Relaxed structures: C2BiO3

In C2BiO3, every C atom was replaced by Si or Ge. Each began in the structure of C2BiO3, and the atoms and the lattice relaxed within its symmetry.

C2BiO3 (C2/m), relaxed in rev-vdW-DF2 (VASP):
{"group": "C2/m", "cell": {"a": 9.762, "b": 7.953, "c": 4.344, "beta": 96.4}, "sites": [["Bi", "4i", 0.1456, 0, 0.2979], ["C", "8j", 0.0568, 0.4074, 0.1269], ["O", "4i", 0.0751, 0, 0.7691], ["O", "8j", 0.132, 0.3059, 0.2929]]}

C2BiO3 (C2/m), relaxed in LDA (SIESTA):
{"group": "C2/m", "cell": {"a": 9.312, "b": 7.9, "c": 4.331, "beta": 96.59}, "sites": [["Bi", "4i", 0.1539, 0, 0.3021], ["C", "8j", 0.0582, 0.4061, 0.1326], ["O", "4i", 0.0797, 0, 0.7716], ["O", "8j", 0.1358, 0.3061, 0.3071]]}

Si2BiO3 (Cmcm), unstable to distortion according to a learned potential, relaxed in rev-vdW-DF2 (VASP):
{"group": "Cmcm", "cell": {"a": 9.572, "b": 11.482, "c": 4.138}, "sites": [["Bi", "4c", 0, 0.1308, 0.25], ["O", "4c", 0, 0.06, 0.75], ["O", "8g", 0.245, 0.1483, 0.25], ["Si", "8g", 0.1257, 0.4374, 0.75]]}

Si2BiO3 (Cmcm), unstable to distortion according to a learned potential, relaxed in LDA (SIESTA):
{"group": "Cmcm", "cell": {"a": 9.442, "b": 10.831, "c": 4.108}, "sites": [["Bi", "4c", 0, 0.1407, 0.25], ["O", "4c", 0, 0.0638, 0.75], ["O", "8g", 0.2461, 0.1581, 0.25], ["Si", "8g", 0.1263, 0.4357, 0.75]]}

Ge2BiO3 (C2/m), relaxed in rev-vdW-DF2 (VASP):
{"group": "C2/m", "cell": {"a": 10.435, "b": 8.206, "c": 5.511, "beta": 118.5}, "sites": [["Bi", "4i", 0.2444, 0.5, 0.5166], ["Ge", "8j", 0.0941, 0.2117, 0.8579], ["O", "4i", 0.1505, 0, 0.9965], ["O", "8j", 0.2468, 0.2746, 0.2318]]}

Ge2BiO3 (C2/m), relaxed in LDA (SIESTA):
{"group": "C2/m", "cell": {"a": 10.11, "b": 8.206, "c": 5.406, "beta": 119.39}, "sites": [["Bi", "4i", 0.2391, 0.5, 0.5161], ["Ge", "8j", 0.0884, 0.2117, 0.8512], ["O", "4i", 0.157, 0, 0.9853], ["O", "8j", 0.2485, 0.2676, 0.239]]}
